Crystal record: Sr2Ca2SbBiSe (I4mm)

This crystal was modelled from Ba2Ca2SbBiSe (I4mm) by replacing Ba by Sr.

Structure relaxed by HSE06 in the program VASP. Relaxed separately: r2SCAN (VASP) and the machine-learned potential PET-MAD-S 1.6.

Computing times, on virtual CPUs of a shared Intel Xeon server
Method | k-points | One run
HSE06 (VASP) | 3×3×3 | 8.5 min on 16 CPUs
r2SCAN (VASP) | 7×7×7 | 3.1 min on 4 CPUs
MS1 (VASP) | 7×7×7 | 12 min on 2 CPUs
PET-MAD-S 1.6 | n/a | under 1 s on 1 CPU
One run is the wall time to compute the 7-atom cell from scratch, at fixed geometry with those k-points, plus any analysis of its bands, orbitals and charges, which differs between methods. Semilocal runs correct the energies, forces and stresses of HSE06 (VASP) for a coarse k-mesh, and a single run's time leaves them out.

A machine-learned potential finds that this structure, once disturbed, distorts and gains at least 25 meV per atom. Spin-orbit coupling is left out of the properties listed below, though the crystal holds Bi and Sb. The HSE06 k-mesh is coarse, which can put its gap about 0.05 eV off.

The crystal is tetragonal (I4mm). Its primitive cell in POSCAR format:
Sr2Ca2SbBiSe
1.0
0 -5.3417 0
-5.3417 0 0
2.6708 -2.6708 -8.6784
Ca Se Sb Sr Bi
2 1 1 2 1
Direct
0.674 0.826 0.6519
0.174 0.326 0.6519
0.1769 0.8231 0.6463
0.5467 0.4533 0.9066
0.9989 0.0011 0.0021
0.355 0.645 0.2899
0.8067 0.1933 0.3866

At 0 K, PET-MAD-S 1.6 finds it unstable, with imaginary vibration in a supercell of 28 atoms (down to 60i cm⁻¹).

Property | HSE06 | r2SCAN | PET-MAD-S 1.6
Band gap (eV) | 1.24 | 1.09 | n/a
Formation energy (eV/atom) | −1.332 | −1.414 | −1.431
Volume per atom (Å³) | 35.38 | 35.47 | 35.44
Bulk modulus (GPa) | n/a | n/a | 38
Harmonic-mean electron mass (m_e) | n/a | 0.294 | n/a

In HSE06 the gap is direct; the valence edge is mainly Sb p and Bi p. PBEsol in the program VASP disagrees on the band gap, giving 0.65 eV. Local-orbital vdW-DF-cx in the program SIESTA disagrees on the band gap, giving 0.72 eV.